Relaxed structures: MgScPdNi

One point defect at a time was put into MgScPdNi: Sc-on-Mg antisite; Pd-on-Sc antisite; Pd-on-Ni antisite. The perfect cell has 32 atoms. Its lattice was held, and the atoms relaxed.

MgScPdNi (F-43m), relaxed in GAM (VASP):
{"group": "F-43m", "cell": {"a": 6.45}, "sites": [["Mg", "4b", 0, 0, 0.5], ["Ni", "4d", 0.25, 0.25, 0.75], ["Pd", "4c", 0.25, 0.25, 0.25], ["Sc", "4a", 0, 0, 0]]}

A neutral Sc-on-Mg antisite in MgScPdNi (F-43m), 32-atom cell, relaxed in r2SCAN (our DFT code):
{"group": "F-43m", "cell": {"a": 12.653}, "sites": [["Mg", "4c", 0.25, 0.25, 0.25], ["Mg", "24f", 0, 0, 0.2499], ["Ni", "16e", 0.1244, 0.1244, 0.1244], ["Ni", "16e", 0.1269, 0.1269, 0.6269], ["Pd", "16e", 0.1243, 0.1243, 0.3757], ["Pd", "16e", 0.1253, 0.1253, 0.8747], ["Sc", "4a", 0, 0, 0], ["Sc", "4b", 0, 0, 0.5], ["Sc", "4d", 0.25, 0.25, 0.75], ["Sc", "24g", 0.0033, 0.25, 0.25]]}

A neutral Sc-on-Mg antisite in MgScPdNi (F-43m), 32-atom cell, relaxed in PBEsol (our DFT code):
{"group": "F-43m", "cell": {"a": 12.578}, "sites": [["Mg", "4c", 0.25, 0.25, 0.25], ["Mg", "24f", 0, 0, 0.25], ["Ni", "16e", 0.1244, 0.1244, 0.1244], ["Ni", "16e", 0.1271, 0.1271, 0.6271], ["Pd", "16e", 0.1243, 0.1243, 0.3757], ["Pd", "16e", 0.1255, 0.1255, 0.8745], ["Sc", "4a", 0, 0, 0], ["Sc", "4b", 0, 0, 0.5], ["Sc", "4d", 0.25, 0.25, 0.75], ["Sc", "24g", 0.0031, 0.25, 0.25]]}

A neutral Sc-on-Mg antisite in MgScPdNi (F-43m), 32-atom cell, relaxed in GAM (VASP):
{"group": "F-43m", "cell": {"a": 12.9}, "sites": [["Mg", "4c", 0.25, 0.25, 0.25], ["Mg", "24f", 0, 0, 0.25], ["Ni", "16e", 0.1246, 0.1246, 0.1246], ["Ni", "16e", 0.1263, 0.1263, 0.6263], ["Pd", "16e", 0.1244, 0.1244, 0.3756], ["Pd", "16e", 0.1251, 0.1251, 0.8749], ["Sc", "4a", 0, 0, 0], ["Sc", "4b", 0, 0, 0.5], ["Sc", "4d", 0.25, 0.25, 0.75], ["Sc", "24g", 0.0029, 0.25, 0.25]]}

A neutral Sc-on-Mg antisite in MgScPdNi (F-43m), 32-atom cell, relaxed in r2SCAN+rVV10 (our DFT code):
{"group": "F-43m", "cell": {"a": 12.608}, "sites": [["Mg", "4c", 0.25, 0.25, 0.25], ["Mg", "24f", 0, 0, 0.25], ["Ni", "16e", 0.1244, 0.1244, 0.1244], ["Ni", "16e", 0.1268, 0.1268, 0.6268], ["Pd", "16e", 0.1243, 0.1243, 0.3757], ["Pd", "16e", 0.1252, 0.1252, 0.8748], ["Sc", "4a", 0, 0, 0], ["Sc", "4b", 0, 0, 0.5], ["Sc", "4d", 0.25, 0.25, 0.75], ["Sc", "24g", 0.0033, 0.25, 0.25]]}

A neutral Pd-on-Sc antisite in MgScPdNi (F-43m), 32-atom cell, relaxed in r2SCAN (our DFT code):
{"group": "F-43m", "cell": {"a": 12.653}, "sites": [["Mg", "4c", 0.25, 0.25, 0.25], ["Mg", "4d", 0.25, 0.25, 0.75], ["Mg", "24f", 0, 0, 0.2445], ["Ni", "16e", 0.122, 0.122, 0.122], ["Ni", "16e", 0.1237, 0.1237, 0.6237], ["Pd", "4a", 0, 0, 0], ["Pd", "16e", 0.1237, 0.1237, 0.3763], ["Pd", "16e", 0.1253, 0.1253, 0.8747], ["Sc", "4b", 0, 0, 0.5], ["Sc", "24g", 0.0003, 0.25, 0.25]]}

A neutral Pd-on-Sc antisite in MgScPdNi (F-43m), 32-atom cell, relaxed in PBEsol (our DFT code):
{"group": "F-43m", "cell": {"a": 12.578}, "sites": [["Mg", "4c", 0.25, 0.25, 0.25], ["Mg", "4d", 0.25, 0.25, 0.75], ["Mg", "24f", 0, 0, 0.2448], ["Ni", "16e", 0.1223, 0.1223, 0.1223], ["Ni", "16e", 0.1238, 0.1238, 0.6238], ["Pd", "4a", 0, 0, 0], ["Pd", "16e", 0.1238, 0.1238, 0.3762], ["Pd", "16e", 0.1251, 0.1251, 0.8749], ["Sc", "4b", 0, 0, 0.5], ["Sc", "24g", 0.0001, 0.25, 0.25]]}

A neutral Pd-on-Sc antisite in MgScPdNi (F-43m), 32-atom cell, relaxed in GAM (VASP):
{"group": "F-43m", "cell": {"a": 12.9}, "sites": [["Mg", "4c", 0.25, 0.25, 0.25], ["Mg", "4d", 0.25, 0.25, 0.75], ["Mg", "24f", 0, 0, 0.2449], ["Ni", "16e", 0.1235, 0.1235, 0.1235], ["Ni", "16e", 0.1241, 0.1241, 0.6241], ["Pd", "4a", 0, 0, 0], ["Pd", "16e", 0.124, 0.124, 0.376], ["Pd", "16e", 0.1256, 0.1256, 0.8744], ["Sc", "4b", 0, 0, 0.5], ["Sc", "24g", 0.0004, 0.25, 0.25]]}

A neutral Pd-on-Sc antisite in MgScPdNi (F-43m), 32-atom cell, relaxed in r2SCAN+rVV10 (our DFT code):
{"group": "F-43m", "cell": {"a": 12.608}, "sites": [["Mg", "4c", 0.25, 0.25, 0.25], ["Mg", "4d", 0.25, 0.25, 0.75], ["Mg", "24f", 0, 0, 0.2446], ["Ni", "16e", 0.122, 0.122, 0.122], ["Ni", "16e", 0.1237, 0.1237, 0.6237], ["Pd", "4a", 0, 0, 0], ["Pd", "16e", 0.1237, 0.1237, 0.3763], ["Pd", "16e", 0.1252, 0.1252, 0.8748], ["Sc", "4b", 0, 0, 0.5], ["Sc", "24g", 0.0003, 0.25, 0.25]]}

A neutral Pd-on-Ni antisite in MgScPdNi (F-43m), 32-atom cell, relaxed in r2SCAN (our DFT code):
{"group": "F-43m", "cell": {"a": 12.653}, "sites": [["Mg", "16e", 0.1237, 0.1237, 0.8763], ["Mg", "16e", 0.1255, 0.1255, 0.3745], ["Ni", "4c", 0.25, 0.25, 0.25], ["Ni", "24f", 0, 0, 0.2502], ["Pd", "4a", 0, 0, 0], ["Pd", "4b", 0, 0, 0.5], ["Pd", "4d", 0.25, 0.25, 0.75], ["Pd", "24g", 0.0001, 0.25, 0.25], ["Sc", "16e", 0.123, 0.123, 0.623], ["Sc", "16e", 0.1252, 0.1252, 0.1252]]}

A neutral Pd-on-Ni antisite in MgScPdNi (F-43m), 32-atom cell, relaxed in PBEsol (our DFT code):
{"group": "F-43m", "cell": {"a": 12.578}, "sites": [["Mg", "16e", 0.1237, 0.1237, 0.8763], ["Mg", "16e", 0.1255, 0.1255, 0.3745], ["Ni", "4c", 0.25, 0.25, 0.25], ["Ni", "24f", 0, 0, 0.2502], ["Pd", "4a", 0, 0, 0], ["Pd", "4b", 0, 0, 0.5], ["Pd", "4d", 0.25, 0.25, 0.75], ["Pd", "24g", 0.0001, 0.25, 0.75], ["Sc", "16e", 0.123, 0.123, 0.623], ["Sc", "16e", 0.1252, 0.1252, 0.1252]]}

A neutral Pd-on-Ni antisite in MgScPdNi (F-43m), 32-atom cell, relaxed in GAM (VASP):
{"group": "F-43m", "cell": {"a": 12.9}, "sites": [["Mg", "16e", 0.1237, 0.1237, 0.8763], ["Mg", "16e", 0.1254, 0.1254, 0.3746], ["Ni", "4c", 0.25, 0.25, 0.25], ["Ni", "24f", 0, 0, 0.2501], ["Pd", "4a", 0, 0, 0], ["Pd", "4b", 0, 0, 0.5], ["Pd", "4d", 0.25, 0.25, 0.75], ["Pd", "24g", 0.0003, 0.25, 0.75], ["Sc", "16e", 0.123, 0.123, 0.623], ["Sc", "16e", 0.1253, 0.1253, 0.1253]]}

A neutral Pd-on-Ni antisite in MgScPdNi (F-43m), 32-atom cell, relaxed in r2SCAN+rVV10 (our DFT code):
{"group": "F-43m", "cell": {"a": 12.608}, "sites": [["Mg", "16e", 0.1237, 0.1237, 0.8763], ["Mg", "16e", 0.1255, 0.1255, 0.3745], ["Ni", "4c", 0.25, 0.25, 0.25], ["Ni", "24f", 0, 0, 0.2502], ["Pd", "4a", 0, 0, 0], ["Pd", "4b", 0, 0, 0.5], ["Pd", "4d", 0.25, 0.25, 0.75], ["Pd", "24g", 0.0001, 0.25, 0.25], ["Sc", "16e", 0.123, 0.123, 0.623], ["Sc", "16e", 0.1252, 0.1252, 0.1252]]}
